Relaxed structures: NbMn2

A uniaxial stress strained NbMn2 along [11-20]. Positive strain is tensile. The atoms and the rest of the lattice relaxed, so that the only stress is the imposed one.

NbMn2 (P63/mmc), -0.5% uniaxial strain along [11-20], spin-polarized, relaxed in PBE (Quantum ESPRESSO):
{"group": "Cmcm", "cell": {"a": 4.783, "b": 8.347, "c": 7.904}, "sites": [["Mn", "4b", 0, 0.5, 0], ["Mn", "4c", 0, 0.3291, 0.25], ["Mn", "8g", 0.2427, 0.0859, 0.25], ["Nb", "8f", 0, 0.1665, 0.5627]]}

NbMn2 (P63/mmc), -1% uniaxial strain along [11-20], spin-polarized, relaxed in PBE (Quantum ESPRESSO):
{"group": "Cmcm", "cell": {"a": 4.759, "b": 8.368, "c": 7.911}, "sites": [["Mn", "4b", 0, 0.5, 0], ["Mn", "4c", 0, 0.3295, 0.25], ["Mn", "8g", 0.2426, 0.0861, 0.25], ["Nb", "8f", 0, 0.1664, 0.5627]]}

NbMn2 (P63/mmc), -1.5% uniaxial strain along [11-20], spin-polarized, relaxed in PBE (Quantum ESPRESSO):
{"group": "Cmcm", "cell": {"a": 4.735, "b": 8.389, "c": 7.919}, "sites": [["Mn", "4b", 0, 0.5, 0], ["Mn", "4c", 0, 0.3299, 0.25], ["Mn", "8g", 0.2425, 0.0864, 0.25], ["Nb", "8f", 0, 0.1662, 0.5626]]}

NbMn2 (P63/mmc), -1.5% uniaxial strain along [11-20], other dimensions held, spin-polarized, relaxed in PBE (Quantum ESPRESSO):
{"group": "Cmcm", "cell": {"a": 4.735, "b": 8.327, "c": 7.893}, "sites": [["Mn", "4b", 0, 0.5, 0], ["Mn", "4c", 0, 0.3296, 0.25], ["Mn", "8g", 0.2427, 0.0861, 0.25], ["Nb", "8f", 0, 0.1664, 0.5625]]}
